Magnetic moments of Pb2RuMnO6 (I4/m)

The starting structure is that of Sr2NiMoO6 (I4/m), with Ni replaced by Mn, Sr replaced by Pb, and Mo replaced by Ru.

Method
VASP relaxed the atoms and the lattice in PBE+U, with PBE PAW potentials (O, Mn_pv, Ru_pv, Pb_d), a 520 eV cutoff, Gaussian smearing of 0.05 eV, U = 3.9 eV on Mn d and 6×6×6 k-points along the computed cell's own vectors. r2SCAN was run once at that geometry, with no U, from the same starting spins. The spins are collinear and spin–orbit coupling is left out, so no moment has an orbital part. An atom's moment is the part within a sphere round it, so the atoms' moments needn't add up to the cell's. In a test, such moments on V to Ni lay typically 0.2 to 0.4 μB from measured ordered moments. In a test, a search of spin orders like the one below ended with antiparallel spins for three in four known antiferromagnets, and with parallel ones for seven in eight ferromagnets.

Computing times, on virtual CPUs of a shared Intel Xeon server
Method | k-points | Work | Runs | Total CPU time
PBE+U (VASP) | 6×6×6 | 1 cell of 10 atoms, relaxed | 10 | 87 min
r2SCAN (VASP) | 6×6×6 | 1 cell of 10 atoms, fixed geometry | 1 | 18 min
A total includes any relaxation, mostly from another method's geometry, and further runs for band edges, spin states, other properties or references, whose cells and meshes can differ.

In a metal, r2SCAN tends to overstate moments. The PBE+U formation energy is against the pure elements, each relaxed by the same method but with no U on Mn. It includes the fitted corrections of Wang et al. (2021) that the Materials Project uses: −0.687 eV for each O and −1.668 eV for each Mn. In a test on known compounds, such values lay typically 0.05 eV per atom from measured enthalpies, and over 0.18 in one case of ten. It doesn't show whether the crystal is stable against other compounds.

Structure
The crystal is tetragonal (I4/m). Its 10-atom cell in fractional coordinates:
a, b, c = 5.769, 5.769, 5.769 Å; α, β, γ = 123.64°, 123.64°, 83.81°
O 0.27 0.27 0
O 0.73 0.73 0
O 0.1949 0.6939 0.8888
O 0.3061 0.1949 0.501
O 0.6939 0.8051 0.499
O 0.8051 0.3061 0.1112
Mn 0 0 0
Ru 0.5 0.5 0
Pb 0.25 0.75 0.5
Pb 0.75 0.25 0.5

Spin moments in μB, in the same order of atoms:
PBE+U: −0.07 −0.07 −0.14 −0.14 −0.14 −0.14 3.97 −1.60 −0.03 −0.03
r2SCAN: −0.07 −0.07 −0.12 −0.12 −0.12 −0.12 3.74 −1.75 −0.02 −0.02

Results
Property | Method and value
Net spin moment of the 10-atom cell | PBE+U gives 1.51 μB, r2SCAN gives 1.28 μB
Formation energy | PBE+U gives −1.572 eV/atom
Volume | PBE+U gives 12.75 Å³ per atom

In PBE+U the state given has antiparallel spins that don't cancel, and no gap or one of under 0.1 eV. Its spins started with sizes of 5 μB on Mn and 2 μB on Ru. The crystal was first relaxed from a start with parallel spins, and two other patterns of signs were then tried at that geometry. The lower lay 59 meV per atom of Mn or Ru below the first state, so it was relaxed in its turn and is the one given. The first had parallel spins, with a net moment of 6.29 μB for this cell. An order that wasn't tried may lie lower. The relaxation kept the symmetry of the atoms and their starting spins. Any distortions of under 0.02 Å were then averaged out.